Computed properties of Ca2ScTaO6 (I4/m)

This crystal was built from Ca2BiTaO6 (I4/m; itself made from SrRuO3 by substitution) by replacing Bi by Sc.

Structure relaxed by PBE in the program VASP. Relaxed separately: the machine-learned potential PET-OMat-S.

Computing times, on virtual CPUs of a shared server
Method | k-points | One run
PBE (VASP) | 7×7×7 | 2.2 min on 2 CPUs
PET-OMat-S | n/a | under 1 s on 1 CPU
One run is the wall time to compute the 10-atom cell from scratch, at fixed geometry with those k-points, plus any analysis of its bands, orbitals and charges, which differs between methods.

A machine-learned potential finds that this structure, once disturbed, distorts and gains at least 26 meV per atom.

The crystal is tetragonal (I4/m). Its primitive cell in POSCAR format:
Ca2ScTaO6
1.0
-2.7967 2.7967 4.0509
2.7967 -2.7967 4.0509
2.7967 2.7967 -4.0509
O Ca Ta Sc
6 2 1 1
Direct
0.3132 0.8272 0.1404
0.8272 0.6868 0.5141
0.1728 0.3132 0.4859
0.6868 0.1728 0.8596
0.2451 0.2451 0
0.7549 0.7549 0
0.75 0.25 0.5
0.25 0.75 0.5
0 0 0
0.5 0.5 0

Ca has 8 O at 2.48 to 2.80 Å; Sc has 6 O at 2.07 to 2.11 Å; Ta has 6 O at 1.99 to 2.00 Å.

Method | Band gap (eV) | Formation energy (eV/atom) | Volume per atom (Å³)
PBE | 3.61 | −3.178 | 12.67
PET-OMat-S | n/a | n/a | 12.67

In PBE the gap is direct; the valence edge is mainly O p; the conduction edge is mainly Ta d and Sc d.

A sample of this composition has been made, with a cell that fits P21/c (Barnes et al., 2006).

At 0 K, PET-OMat-S finds it unstable, with imaginary vibration at the zone centre (down to 148i cm⁻¹).